Crystal record: Cd2Zn3P2O2 (I4/mmm)

This crystal was modelled from Sr2Zn3P2O2 (I4/mmm; itself made from Sr2Zn3As2O2 by substitution) by replacing Sr by Cd.

PBE+D3(BJ): plane-wave DFT (VASP), gave the structure

Computing times, on virtual CPUs of a shared server
Method | k-points | One run
PBE+D3(BJ) (VASP) | 8×8×8 | 4.5 min on 2 CPUs
One run is the wall time to compute the 9-atom cell from scratch, at fixed geometry with those k-points, plus any analysis of its bands, orbitals and charges, which differs between methods.

A machine-learned potential finds that this structure, once disturbed, distorts and gains at least 112 meV per atom. The density of states is a broadened average over interpolated bands, and can be 20% or more from the value at the Fermi level itself. The formation energy's elemental references include orthorhombic P.

The crystal is tetragonal (I4/mmm). Its primitive cell in fractional coordinates:
a, b, c = 3.941, 3.941, 9.14 Å; α, β, γ = 102.45°, 77.55°, 90°
O 0.5 0 0
O 0 0.5 0
P 0.1639 0.8361 0.6723
P 0.8361 0.1639 0.3277
Zn 0.75 0.75 0.5
Zn 0.25 0.25 0.5
Zn 0 0 0
Cd 0.413 0.587 0.174
Cd 0.587 0.413 0.826

Formation energy (eV/atom): PBE+D3(BJ) gives −0.417
Volume per atom (Å³): PBE+D3(BJ) gives 15.02
Density of states at E_F (states/eV per atom): PBE+D3(BJ) gives 0.18

It has no band gap in PBE+D3(BJ), and the states at the Fermi level are mainly P p, O p and Zn d.